Relaxed structures: TaNb2MoS8

A uniaxial stress strained TaNb2MoS8 along [1-100]. Positive strain is tensile. The atoms and the rest of the lattice relaxed, so that the only stress is the imposed one.

TaNb2MoS8 (P-6m2), relaxed in rev-vdW-DF2 (VASP):
{"group": "P-6m2", "cell": {"a": 3.282, "c": 24.449}, "sites": [["Mo", "1e", "2/3", "1/3", 0], ["Nb", "2h", "1/3", "2/3", 0.2493], ["S", "2h", "1/3", "2/3", 0.0626], ["S", "2h", "1/3", "2/3", 0.4353], ["S", "2i", "2/3", "1/3", 0.1845], ["S", "2i", "2/3", "1/3", 0.314], ["Ta", "1f", "2/3", "1/3", 0.5]]}

TaNb2MoS8 (P-6m2), +1.5% uniaxial strain along [1-100], relaxed in r2SCAN+D3(BJ) (VASP):
{"group": "Amm2", "cell": {"a": 24.411, "b": 3.272, "c": 5.779}, "sites": [["Mo", "2a", 0, 0, 0.333], ["Nb", "4c", 0.2493, 0, 0.6661], ["S", "4c", 0.0619, 0, 0.6655], ["S", "4c", 0.1853, 0, 0.3345], ["S", "4c", 0.3131, 0, 0.3346], ["S", "4c", 0.4362, 0, 0.666], ["Ta", "2b", 0.5, 0, 0.3339]]}

TaNb2MoS8 (P-6m2), +1.5% uniaxial strain along [1-100], relaxed in rev-vdW-DF2 (VASP):
{"group": "Amm2", "cell": {"a": 24.398, "b": 3.267, "c": 5.769}, "sites": [["Mo", "2a", 0, 0, 0.3325], ["Nb", "4c", 0.2494, 0, 0.6665], ["S", "4c", 0.0625, 0, 0.6649], ["S", "4c", 0.1846, 0, 0.3348], ["S", "4c", 0.3139, 0, 0.3349], ["S", "4c", 0.4354, 0, 0.6657], ["Ta", "2b", 0.5, 0, 0.3337]]}

TaNb2MoS8 (P-6m2), +3% uniaxial strain along [1-100], relaxed in r2SCAN+D3(BJ) (VASP):
{"group": "Amm2", "cell": {"a": 24.371, "b": 3.258, "c": 5.865}, "sites": [["Mo", "2a", 0, 0, 0.3306], ["Nb", "4c", 0.2494, 0, 0.6663], ["S", "4c", 0.0618, 0, 0.6624], ["S", "4c", 0.1855, 0, 0.3361], ["S", "4c", 0.313, 0, 0.3365], ["S", "4c", 0.4363, 0, 0.6659], ["Ta", "2b", 0.5, 0, 0.3349]]}

TaNb2MoS8 (P-6m2), +3% uniaxial strain along [1-100], relaxed in rev-vdW-DF2 (VASP):
{"group": "Amm2", "cell": {"a": 24.351, "b": 3.254, "c": 5.854}, "sites": [["Mo", "2a", 0, 0, 0.331], ["Nb", "4c", 0.2493, 0, 0.6667], ["S", "4c", 0.0624, 0, 0.6626], ["S", "4c", 0.1848, 0, 0.3364], ["S", "4c", 0.3137, 0, 0.3366], ["S", "4c", 0.4355, 0, 0.665], ["Ta", "2b", 0.5, 0, 0.3342]]}

TaNb2MoS8 (P-6m2), +4.5% uniaxial strain along [1-100], relaxed in r2SCAN+D3(BJ) (VASP):
{"group": "Amm2", "cell": {"a": 24.33, "b": 3.245, "c": 5.95}, "sites": [["Mo", "2a", 0, 0, 0.3292], ["Nb", "4c", 0.2494, 0, 0.6667], ["S", "4c", 0.0617, 0, 0.6606], ["S", "4c", 0.1857, 0, 0.3377], ["S", "4c", 0.3129, 0, 0.3382], ["S", "4c", 0.4365, 0, 0.6649], ["Ta", "2b", 0.5, 0, 0.3348]]}

TaNb2MoS8 (P-6m2), +4.5% uniaxial strain along [1-100], relaxed in rev-vdW-DF2 (VASP):
{"group": "Amm2", "cell": {"a": 24.305, "b": 3.242, "c": 5.94}, "sites": [["Mo", "2a", 0, 0, 0.3301], ["Nb", "4c", 0.2494, 0, 0.667], ["S", "4c", 0.0623, 0, 0.6611], ["S", "4c", 0.1849, 0, 0.3379], ["S", "4c", 0.3135, 0, 0.3382], ["S", "4c", 0.4357, 0, 0.6638], ["Ta", "2b", 0.5, 0, 0.334]]}

TaNb2MoS8 (P-6m2), +4.5% uniaxial strain along [1-100], other dimensions held, relaxed in r2SCAN+D3(BJ) (VASP):
{"group": "Amm2", "cell": {"a": 24.45, "b": 3.287, "c": 5.95}, "sites": [["Mo", "2a", 0, 0, 0.3311], ["Nb", "4c", 0.2494, 0, 0.6663], ["S", "4c", 0.0612, 0, 0.6629], ["S", "4c", 0.1862, 0, 0.3365], ["S", "4c", 0.3123, 0, 0.3369], ["S", "4c", 0.437, 0, 0.6648], ["Ta", "2b", 0.5, 0, 0.3339]]}

TaNb2MoS8 (P-6m2), +4.5% uniaxial strain along [1-100], other dimensions held, relaxed in rev-vdW-DF2 (VASP):
{"group": "Amm2", "cell": {"a": 24.443, "b": 3.282, "c": 5.94}, "sites": [["Mo", "2a", 0, 0, 0.3314], ["Nb", "4c", 0.2494, 0, 0.6665], ["S", "4c", 0.0618, 0, 0.6629], ["S", "4c", 0.1855, 0, 0.3365], ["S", "4c", 0.313, 0, 0.3368], ["S", "4c", 0.4362, 0, 0.6646], ["Ta", "2b", 0.5, 0, 0.334]]}
